Relaxed structures: LaCuO2

The amount of Be in LaCuO2 was varied, by putting it in place of one Cu atom in cells of 64, 32 and 16 atoms. In each cell the atoms and the lattice relaxed.

LaCuO2 (R-3m), relaxed in LAK (VASP):
{"group": "R-3m", "cell": {"a": 3.879, "c": 17.227}, "sites": [["Cu", "3b", 0, 0, 0.5], ["La", "3a", 0, 0, 0], ["O", "6c", 0, 0, 0.3938]]}

Be substituting for Cu in LaCuO2 (R-3m), 6.25% Be, relaxed in r2SCAN (our DFT code):
{"group": "R-3m", "cell": {"a": 15.47, "c": 16.695}, "sites": [["Be", "3a", 0, 0, 0], ["Cu", "9e", 0, 0.5, 0], ["Cu", "18f", 0, 0.2504, 0], ["Cu", "18h", 0.0822, 0.1643, 0.668], ["La", "3b", 0, 0, 0.5], ["La", "9d", 0, 0.5, 0.5], ["La", "18g", 0, 0.2494, 0.5], ["La", "18h", 0.0844, 0.1688, 0.166], ["O", "6c", 0, 0, 0.0872], ["O", "18h", 0.0013, 0.5007, 0.8925], ["O", "18h", 0.0816, 0.1631, 0.7759], ["O", "18h", 0.0833, 0.1666, 0.5604], ["O", "36i", 0.0002, 0.2504, 0.8928]]}

Be substituting for Cu in LaCuO2 (R-3m), 6.25% Be, relaxed in PBEsol (our DFT code):
{"group": "R-3m", "cell": {"a": 15.35, "c": 16.57}, "sites": [["Be", "3a", 0, 0, 0], ["Cu", "9e", 0, 0.5, 0], ["Cu", "18f", 0, 0.2504, 0], ["Cu", "18h", 0.0822, 0.1644, 0.668], ["La", "3b", 0, 0, 0.5], ["La", "9d", 0, 0.5, 0.5], ["La", "18g", 0, 0.2494, 0.5], ["La", "18h", 0.0843, 0.1686, 0.166], ["O", "6c", 0, 0, 0.0883], ["O", "18h", 0.0013, 0.5006, 0.8921], ["O", "18h", 0.0817, 0.1634, 0.7762], ["O", "18h", 0.0833, 0.1667, 0.56], ["O", "36i", 0.0002, 0.2504, 0.8923]]}

Be substituting for Cu in LaCuO2 (R-3m), 12.5% Be, spin-polarized, relaxed in r2SCAN (our DFT code):
{"group": "R-3m", "cell": {"a": 7.758, "c": 33.055}, "sites": [["Be", "3a", 0, 0, 0], ["Cu", "3b", 0, 0, 0.5], ["Cu", "9d", 0, 0.5, 0.5], ["Cu", "9e", 0, 0.5, 0], ["La", "6c", 0, 0, 0.249], ["La", "18h", 0.0024, 0.5012, 0.2505], ["O", "6c", 0, 0, 0.044], ["O", "6c", 0, 0, 0.4457], ["O", "18h", 0.0023, 0.5011, 0.9458], ["O", "18h", 0.0089, 0.5044, 0.5543]]}

Be substituting for Cu in LaCuO2 (R-3m), 25% Be, spin-polarized, relaxed in r2SCAN (our DFT code):
{"group": "R-3m", "cell": {"a": 7.8, "c": 16.237}, "sites": [["Be", "3a", 0, 0, 0], ["Cu", "9e", 0, 0.5, 0], ["La", "3b", 0, 0, 0.5], ["La", "9d", 0, 0.5, 0.5], ["O", "6c", 0, 0, 0.0899], ["O", "18h", 0.0067, 0.5033, 0.8894]]}

Be substituting for Cu in LaCuO2 (R-3m), 25% Be, spin-polarized, relaxed in PBEsol (our DFT code):
{"group": "R-3m", "cell": {"a": 7.733, "c": 16.138}, "sites": [["Be", "3a", 0, 0, 0], ["Cu", "9e", 0, 0.5, 0], ["La", "3b", 0, 0, 0.5], ["La", "9d", 0, 0.5, 0.5], ["O", "6c", 0, 0, 0.0909], ["O", "18h", 0.0064, 0.5032, 0.8891]]}

Be substituting for Cu in LaCuO2 (R-3m), 25% Be, spin-polarized, relaxed in LAK (VASP):
{"group": "R-3m", "cell": {"a": 7.85, "c": 16.564}, "sites": [["Be", "3a", 0, 0, 0], ["Cu", "9e", 0, 0.5, 0], ["La", "3b", 0, 0, 0.5], ["La", "9d", 0, 0.5, 0.5], ["O", "6c", 0, 0, 0.088], ["O", "18h", 0.0075, 0.5037, 0.8894]]}
